Relaxed structures: YPd8Ga4

One point defect at a time was put into YPd8Ga4: Y-on-Ga antisite; Pd vacancy (14-fold site); Pd interstitial. The perfect cell has 26 atoms. Its lattice was held, and the atoms relaxed.

YPd8Ga4 (C2/m), relaxed in r2SCAN:
{"group": "C2/m", "cell": {"a": 10.26, "b": 8.783, "c": 5.304, "beta": 121.13}, "sites": [["Ga", "4e", 0.25, 0.25, 0], ["Ga", "4f", 0.25, 0.25, 0.5], ["Pd", "4g", 0, 0.337, 0], ["Pd", "4h", 0, 0.2219, 0.5], ["Pd", "4i", 0.1631, 0.5, 0.6621], ["Pd", "4i", 0.2221, 0, 0.7227], ["Y", "2a", 0, 0, 0]]}

YPd8Ga4 (C2/m), relaxed in PBEsol:
{"group": "C2/m", "cell": {"a": 10.192, "b": 8.728, "c": 5.263, "beta": 121.09}, "sites": [["Ga", "4e", 0.25, 0.25, 0], ["Ga", "4f", 0.25, 0.25, 0.5], ["Pd", "4g", 0, 0.3388, 0], ["Pd", "4h", 0, 0.2215, 0.5], ["Pd", "4i", 0.1613, 0.5, 0.6619], ["Pd", "4i", 0.2216, 0, 0.7211], ["Y", "2a", 0, 0, 0]]}

A neutral Y-on-Ga antisite in YPd8Ga4 (C2/m), 26-atom cell, relaxed in r2SCAN:
26
Lattice="-4.3915 4.3915 2.6518 4.3915 4.3915 2.6518 4.3915 4.3915 -7.9553" pbc="T T T"
Pd 2.458 4.397 -5.263
Pd 4.341 6.316 -5.216
Pd 5.787 8.832 -5.178
Ga 2.196 2.196 -3.978
Ga 2.173 6.653 -3.966
Ga 6.553 6.574 -3.856
Pd 1.425 4.413 -2.685
Y 4.392 4.392 -2.652
Pd -0.002 6.823 -2.613
Pd 4.362 7.385 -2.63
Pd 1.913 8.751 -2.556
Pd 4.445 10.204 -2.553
Ga 2.196 6.587 -1.326
Pd -0.053 2.971 -0.099
Pd 2.478 4.424 -0.096
Y 0 0 0
Pd 0.029 5.79 -0.021
Pd 4.394 6.352 -0.039
Pd 2.966 8.761 0.033
Ga -2.161 6.6 1.205
Ga -2.196 2.196 1.326
Y 2.196 2.196 1.326
Ga 2.219 6.522 1.315
Pd -1.396 4.342 2.526
Pd 0.051 6.858 2.564
Pd 1.933 8.777 2.611

A neutral Y-on-Ga antisite in YPd8Ga4 (C2/m), 26-atom cell, relaxed in PBEsol:
26
Lattice="-4.3641 4.3641 2.6317 4.3641 4.3641 2.6317 4.3641 4.3641 -7.8951" pbc="T T T"
Pd 2.446 4.371 -5.222
Pd 4.317 6.278 -5.18
Pd 5.742 8.774 -5.139
Ga 2.182 2.182 -3.948
Ga 2.16 6.609 -3.938
Ga 6.514 6.534 -3.834
Pd 1.402 4.383 -2.663
Y 4.364 4.364 -2.632
Pd -0.002 6.785 -2.594
Pd 4.339 7.35 -2.612
Pd 1.903 8.699 -2.54
Pd 4.415 10.129 -2.535
Ga 2.182 6.546 -1.316
Pd -0.051 2.963 -0.096
Pd 2.461 4.394 -0.092
Y 0 0 0
Pd 0.025 5.742 -0.02
Pd 4.366 6.307 -0.038
Pd 2.962 8.71 0.032
Ga -2.15 6.559 1.203
Ga -2.182 2.182 1.316
Y 2.182 2.182 1.316
Ga 2.204 6.484 1.306
Pd -1.377 4.318 2.507
Pd 0.047 6.815 2.548
Pd 1.918 8.721 2.591

A neutral Pd vacancy (14-fold site) in YPd8Ga4 (C2/m), 26-atom cell, relaxed in r2SCAN:
25
Lattice="-4.3915 4.3915 2.6518 4.3915 4.3915 2.6518 4.3915 4.3915 -7.9553" pbc="T T T"
Pd 2.42 4.381 -5.307
Pd 4.36 6.334 -5.308
Ga 2.227 6.581 -3.971
Ga 6.569 6.58 -3.975
Ga 6.583 10.947 -3.989
Pd 1.432 4.392 -2.652
Pd 0.026 6.868 -2.658
Pd 1.981 8.802 -2.722
Pd 4.396 7.346 -2.635
Pd 4.396 10.254 -2.638
Ga -2.181 6.566 -1.329
Ga 2.211 6.609 -1.323
Pd 0.005 2.921 -0.014
Pd 2.42 4.402 0.004
Pd 0.004 5.829 -0.017
Pd 4.417 6.307 0.006
Y 0.004 8.783 0
Pd 2.978 8.783 0
Ga 2.192 2.228 1.337
Ga -2.165 6.594 1.319
Ga 2.178 6.595 1.324
Pd 1.364 4.392 2.652
Y 4.347 4.392 2.652
Pd -0.031 6.84 2.656
Pd 1.981 8.764 2.722

A neutral Pd vacancy (14-fold site) in YPd8Ga4 (C2/m), 26-atom cell, relaxed in PBEsol:
25
Lattice="-4.3641 4.3641 2.6317 4.3641 4.3641 2.6317 4.3641 4.3641 -7.8951" pbc="T T T"
Pd 2.406 4.355 -5.27
Pd 4.339 6.282 -5.27
Ga 6.544 10.887 -3.956
Ga 2.216 6.544 -3.945
Ga 6.528 6.539 -3.946
Pd 1.97 8.743 -2.691
Pd 1.411 4.364 -2.632
Pd 0.025 6.829 -2.64
Pd 4.371 7.315 -2.613
Pd 4.369 10.173 -2.616
Ga -2.165 6.529 -1.318
Ga 2.199 6.563 -1.314
Pd 0.005 2.92 -0.015
Pd 2.406 4.373 0.007
Pd 0.007 5.777 -0.018
Pd 4.389 6.263 0.009
Y 0.006 8.728 0
Pd 2.978 8.728 0
Ga 2.18 2.205 1.324
Ga -2.148 6.548 1.313
Ga 2.164 6.553 1.314
Pd 1.326 4.364 2.632
Y 4.305 4.364 2.632
Pd -0.025 6.81 2.638
Pd 1.97 8.714 2.691

A neutral Pd interstitial in YPd8Ga4 (C2/m), 26-atom cell, relaxed in r2SCAN:
27
Lattice="-4.3915 4.3915 2.6518 4.3915 4.3915 2.6518 4.3915 4.3915 -7.9553" pbc="T T T"
Y 4.392 4.426 -7.92
Ga 2.203 6.571 -6.578
Pd 2.326 4.314 -5.355
Pd 4.392 6.374 -5.301
Pd 3.005 8.795 -5.221
Pd 5.778 8.795 -5.221
Ga 2.19 6.539 -3.989
Ga 2.189 10.963 -3.926
Pd 0 6.566 -2.733
Pd 2.066 8.706 -2.704
Pd 4.392 10.16 -2.679
Pd 1.596 4.368 -2.583
Pd 4.392 7.23 -2.583
Pd 4.392 4.643 -1.335
Ga 2.318 6.484 -1.297
Ga 6.465 6.484 -1.297
Ga 2.202 10.93 -1.338
Ga 2.302 2.325 -1.239
Y 0 8.59 -1.007
Pd 0 5.912 0.043
Pd 2.795 8.759 0.068
Pd 0 3.05 0.185
Pd -2.344 4.46 0.251
Pd 2.344 4.46 0.251
Pd 4.392 6.569 0.347
Ga 2.09 6.717 1.413
Pd 0 6.86 2.799

A neutral Pd interstitial in YPd8Ga4 (C2/m), 26-atom cell, relaxed in PBEsol:
27
Lattice="-4.3641 4.3641 2.6317 4.3641 4.3641 2.6317 4.3641 4.3641 -7.8951" pbc="T T T"
Y 4.364 4.394 -7.854
Ga 2.191 6.526 -6.533
Pd 2.321 4.283 -5.318
Pd 4.364 6.324 -5.266
Pd 3.001 8.735 -5.181
Pd 5.727 8.735 -5.181
Ga 2.182 6.489 -3.96
Ga 2.173 10.89 -3.901
Pd 0 6.552 -2.726
Pd 2.043 8.647 -2.687
Pd 4.364 10.064 -2.661
Pd 1.549 4.346 -2.569
Pd 4.364 7.195 -2.562
Pd 4.364 4.615 -1.324
Ga 2.302 6.446 -1.285
Ga 6.427 6.446 -1.285
Ga 2.183 10.853 -1.328
Ga 2.297 2.327 -1.236
Y 0 8.535 -0.994
Pd 0 5.864 0.031
Pd 2.815 8.71 0.063
Pd 0 3.058 0.191
Pd -2.339 4.436 0.258
Pd 2.339 4.436 0.258
Pd 4.364 6.51 0.364
Ga 2.067 6.691 1.396
Pd 0 6.821 2.785
